Relaxed structures: W2SSe3

The amount of Bi in W2SSe3 was varied, by putting it in place of one W atom (next to 6 Se) in cells of 24 and 12 atoms. In each cell the atoms and the lattice relaxed.

Bi substituting for W (next to 6 Se) in W2SSe3 (P3m1), 12.5% Bi, relaxed in PBE+D3(BJ) (VASP):
{"group": "P3m1", "cell": {"a": 6.672, "c": 12.535}, "sites": [["Bi", "1a", 0, 0, 0.2469], ["S", "1a", 0, 0, 0.8766], ["S", "3d", 0.0001, 0.5, 0.8767], ["Se", "1a", 0, 0, 0.6232], ["Se", "1c", "2/3", "1/3", 0.1202], ["Se", "1c", "2/3", "1/3", 0.3752], ["Se", "3d", 0.1809, 0.3617, 0.3904], ["Se", "3d", 0.1816, 0.3631, 0.1048], ["Se", "3d", 0.5003, 0.0005, 0.6233], ["W", "1c", "2/3", "1/3", 0.7576], ["W", "3d", 0.0131, 0.5065, 0.2477], ["W", "3d", 0.1667, 0.3334, 0.7572]]}

Bi substituting for W (next to 6 Se) in W2SSe3 (P3m1), 25% Bi, relaxed in PBE+D3(BJ) (VASP):
12
Lattice="3.2811 0 0 -1.6406 2.8415 0 0 0 26.3908" pbc="T T T"
Se 1.641 0.947 0.974
Bi 0 1.894 3.259
Se 1.641 0.947 5.559
Se 0 1.894 8.61
W 1.641 0.947 10.31
S 0 1.894 11.825
Se 1.641 0.947 14.775
W 0 1.894 16.461
Se 1.641 0.947 18.146
Se 0 1.894 21.171
W 1.641 0.947 22.87
S 0 1.894 24.386
